Relaxed structures: CuSnP2

In CuSnP2, every Sn atom was replaced by Si, Ge or Pb. Each began in the structure of CuSnP2, and the atoms and the lattice relaxed within its symmetry.

CuSnP2 (I-42d), relaxed in PBE (GPAW):
{"group": "I-42d", "cell": {"a": 5.565, "c": 11.215}, "sites": [["Cu", "4a", 0, 0, 0], ["P", "8d", 0.2079, 0.25, 0.125], ["Sn", "4b", 0, 0, 0.5]]}

CuGeP2 (I-42d), held on the lattice of CuSnP2, relaxed in PBE (GPAW):
{"group": "I-42d", "cell": {"a": 5.566, "c": 11.214}, "sites": [["Cu", "4a", 0, 0, 0], ["Ge", "4b", 0, 0, 0.5], ["P", "8d", 0.2363, 0.25, 0.125]]}
